Relaxed structures: Nb2VMn3

Biaxial strain was applied to Nb2VMn3 in the (110) plane. Positive strain is tensile. The atoms and the rest of the lattice relaxed, so that the only stress is the imposed one.

Nb2VMn3 (P4/mmm), relaxed in SOGGA (VASP):
{"group": "P4/mmm", "cell": {"a": 2.96, "c": 8.895}, "sites": [["Mn", "1d", 0.5, 0.5, 0.5], ["Mn", "2h", 0.5, 0.5, 0.1556], ["Nb", "2g", 0, 0, 0.3283], ["V", "1a", 0, 0, 0]]}

Nb2VMn3 (P4/mmm), relaxed in r2SCAN+rVV10 (our DFT code):
{"group": "P4/mmm", "cell": {"a": 2.981, "c": 8.958}, "sites": [["Mn", "1d", 0.5, 0.5, 0.5], ["Mn", "2h", 0.5, 0.5, 0.1556], ["Nb", "2g", 0, 0, 0.3283], ["V", "1a", 0, 0, 0]]}

Nb2VMn3 (P4/mmm), +1% biaxial strain in the (110) plane, relaxed in r2SCAN (our DFT code):
{"group": "Cmmm", "cell": {"a": 4.19, "b": 4.269, "c": 9.069}, "sites": [["Mn", "2c", 0, 0.5, 0.5], ["Mn", "4l", 0, 0.5, 0.1554], ["Nb", "4k", 0, 0, 0.3283], ["V", "2a", 0, 0, 0]]}

Nb2VMn3 (P4/mmm), +1% biaxial strain in the (110) plane, relaxed in PBEsol (our DFT code):
{"group": "Cmmm", "cell": {"a": 4.155, "b": 4.238, "c": 9.006}, "sites": [["Mn", "2c", 0, 0.5, 0.5], ["Mn", "4l", 0, 0.5, 0.1551], ["Nb", "4k", 0, 0, 0.3282], ["V", "2a", 0, 0, 0]]}

Nb2VMn3 (P4/mmm), +1% biaxial strain in the (110) plane, relaxed in SOGGA (VASP):
{"group": "Cmmm", "cell": {"a": 4.146, "b": 4.228, "c": 8.985}, "sites": [["Mn", "2c", 0, 0.5, 0.5], ["Mn", "4l", 0, 0.5, 0.1553], ["Nb", "4k", 0, 0, 0.3283], ["V", "2a", 0, 0, 0]]}

Nb2VMn3 (P4/mmm), +1% biaxial strain in the (110) plane, relaxed in r2SCAN+rVV10 (our DFT code):
{"group": "Cmmm", "cell": {"a": 4.179, "b": 4.258, "c": 9.048}, "sites": [["Mn", "2c", 0, 0.5, 0.5], ["Mn", "4l", 0, 0.5, 0.1553], ["Nb", "4k", 0, 0, 0.3283], ["V", "2a", 0, 0, 0]]}

Nb2VMn3 (P4/mmm), +1% biaxial strain in the (110) plane, relaxed in HSE06 (our DFT code):
{"group": "Cmmm", "cell": {"a": 4.188, "b": 4.26, "c": 9.036}, "sites": [["Mn", "2c", 0, 0.5, 0.5], ["Mn", "4l", 0, 0.5, 0.1557], ["Nb", "4k", 0, 0, 0.3285], ["V", "2a", 0, 0, 0]]}

Nb2VMn3 (P4/mmm), +2% biaxial strain in the (110) plane, relaxed in r2SCAN (our DFT code):
{"group": "Cmmm", "cell": {"a": 4.151, "b": 4.312, "c": 9.159}, "sites": [["Mn", "2c", 0, 0.5, 0.5], ["Mn", "4l", 0, 0.5, 0.1551], ["Nb", "4k", 0, 0, 0.3283], ["V", "2a", 0, 0, 0]]}

Nb2VMn3 (P4/mmm), +2% biaxial strain in the (110) plane, relaxed in PBEsol (our DFT code):
{"group": "Cmmm", "cell": {"a": 4.112, "b": 4.28, "c": 9.095}, "sites": [["Mn", "2c", 0, 0.5, 0.5], ["Mn", "4l", 0, 0.5, 0.1547], ["Nb", "4k", 0, 0, 0.3281], ["V", "2a", 0, 0, 0]]}

Nb2VMn3 (P4/mmm), +2% biaxial strain in the (110) plane, relaxed in SOGGA (VASP):
{"group": "Cmmm", "cell": {"a": 4.105, "b": 4.27, "c": 9.074}, "sites": [["Mn", "2c", 0, 0.5, 0.5], ["Mn", "4l", 0, 0.5, 0.1549], ["Nb", "4k", 0, 0, 0.3282], ["V", "2a", 0, 0, 0]]}

Nb2VMn3 (P4/mmm), +2% biaxial strain in the (110) plane, relaxed in r2SCAN+rVV10 (our DFT code):
{"group": "Cmmm", "cell": {"a": 4.14, "b": 4.301, "c": 9.137}, "sites": [["Mn", "2c", 0, 0.5, 0.5], ["Mn", "4l", 0, 0.5, 0.155], ["Nb", "4k", 0, 0, 0.3282], ["V", "2a", 0, 0, 0]]}

Nb2VMn3 (P4/mmm), +2% biaxial strain in the (110) plane, relaxed in HSE06 (our DFT code):
{"group": "Cmmm", "cell": {"a": 4.158, "b": 4.303, "c": 9.126}, "sites": [["Mn", "2c", 0, 0.5, 0.5], ["Mn", "4l", 0, 0.5, 0.1556], ["Nb", "4k", 0, 0, 0.3285], ["V", "2a", 0, 0, 0]]}

Nb2VMn3 (P4/mmm), +3% biaxial strain in the (110) plane, relaxed in r2SCAN (our DFT code):
{"group": "Cmmm", "cell": {"a": 4.11, "b": 4.354, "c": 9.249}, "sites": [["Mn", "2c", 0, 0.5, 0.5], ["Mn", "4l", 0, 0.5, 0.1548], ["Nb", "4k", 0, 0, 0.3282], ["V", "2a", 0, 0, 0]]}

Nb2VMn3 (P4/mmm), +3% biaxial strain in the (110) plane, relaxed in PBEsol (our DFT code):
{"group": "Cmmm", "cell": {"a": 4.067, "b": 4.322, "c": 9.184}, "sites": [["Mn", "2c", 0, 0.5, 0.5], ["Mn", "4l", 0, 0.5, 0.1542], ["Nb", "4k", 0, 0, 0.3281], ["V", "2a", 0, 0, 0]]}

Nb2VMn3 (P4/mmm), +3% biaxial strain in the (110) plane, relaxed in SOGGA (VASP):
{"group": "Cmmm", "cell": {"a": 4.061, "b": 4.312, "c": 9.163}, "sites": [["Mn", "2c", 0, 0.5, 0.5], ["Mn", "4l", 0, 0.5, 0.1545], ["Nb", "4k", 0, 0, 0.3282], ["V", "2a", 0, 0, 0]]}

Nb2VMn3 (P4/mmm), +3% biaxial strain in the (110) plane, relaxed in r2SCAN+rVV10 (our DFT code):
{"group": "Cmmm", "cell": {"a": 4.099, "b": 4.343, "c": 9.227}, "sites": [["Mn", "2c", 0, 0.5, 0.5], ["Mn", "4l", 0, 0.5, 0.1547], ["Nb", "4k", 0, 0, 0.3282], ["V", "2a", 0, 0, 0]]}

Nb2VMn3 (P4/mmm), +3% biaxial strain in the (110) plane, relaxed in HSE06 (our DFT code):
{"group": "Cmmm", "cell": {"a": 4.123, "b": 4.345, "c": 9.215}, "sites": [["Mn", "2c", 0, 0.5, 0.5], ["Mn", "4l", 0, 0.5, 0.1554], ["Nb", "4k", 0, 0, 0.3284], ["V", "2a", 0, 0, 0]]}

Nb2VMn3 (P4/mmm), +3% biaxial strain in the (110) plane, other dimensions held, relaxed in r2SCAN (our DFT code):
{"group": "Cmmm", "cell": {"a": 4.227, "b": 4.354, "c": 9.249}, "sites": [["Mn", "2c", 0, 0.5, 0.5], ["Mn", "4l", 0, 0.5, 0.1556], ["Nb", "4k", 0, 0, 0.3284], ["V", "2a", 0, 0, 0]]}

Nb2VMn3 (P4/mmm), +3% biaxial strain in the (110) plane, other dimensions held, relaxed in PBEsol (our DFT code):
{"group": "Cmmm", "cell": {"a": 4.196, "b": 4.322, "c": 9.184}, "sites": [["Mn", "2c", 0, 0.5, 0.5], ["Mn", "4l", 0, 0.5, 0.1553], ["Nb", "4k", 0, 0, 0.3283], ["V", "2a", 0, 0, 0]]}

Nb2VMn3 (P4/mmm), +3% biaxial strain in the (110) plane, other dimensions held, relaxed in SOGGA (VASP):
{"group": "Cmmm", "cell": {"a": 4.186, "b": 4.312, "c": 9.163}, "sites": [["Mn", "2c", 0, 0.5, 0.5], ["Mn", "4l", 0, 0.5, 0.1555], ["Nb", "4k", 0, 0, 0.3284], ["V", "2a", 0, 0, 0]]}

Nb2VMn3 (P4/mmm), +3% biaxial strain in the (110) plane, other dimensions held, relaxed in r2SCAN+rVV10 (our DFT code):
{"group": "Cmmm", "cell": {"a": 4.216, "b": 4.343, "c": 9.227}, "sites": [["Mn", "2c", 0, 0.5, 0.5], ["Mn", "4l", 0, 0.5, 0.1556], ["Nb", "4k", 0, 0, 0.3284], ["V", "2a", 0, 0, 0]]}

Nb2VMn3 (P4/mmm), +3% biaxial strain in the (110) plane, other dimensions held, relaxed in HSE06 (our DFT code):
{"group": "Cmmm", "cell": {"a": 4.218, "b": 4.345, "c": 9.215}, "sites": [["Mn", "2c", 0, 0.5, 0.5], ["Mn", "4l", 0, 0.5, 0.1559], ["Nb", "4k", 0, 0, 0.3285], ["V", "2a", 0, 0, 0]]}
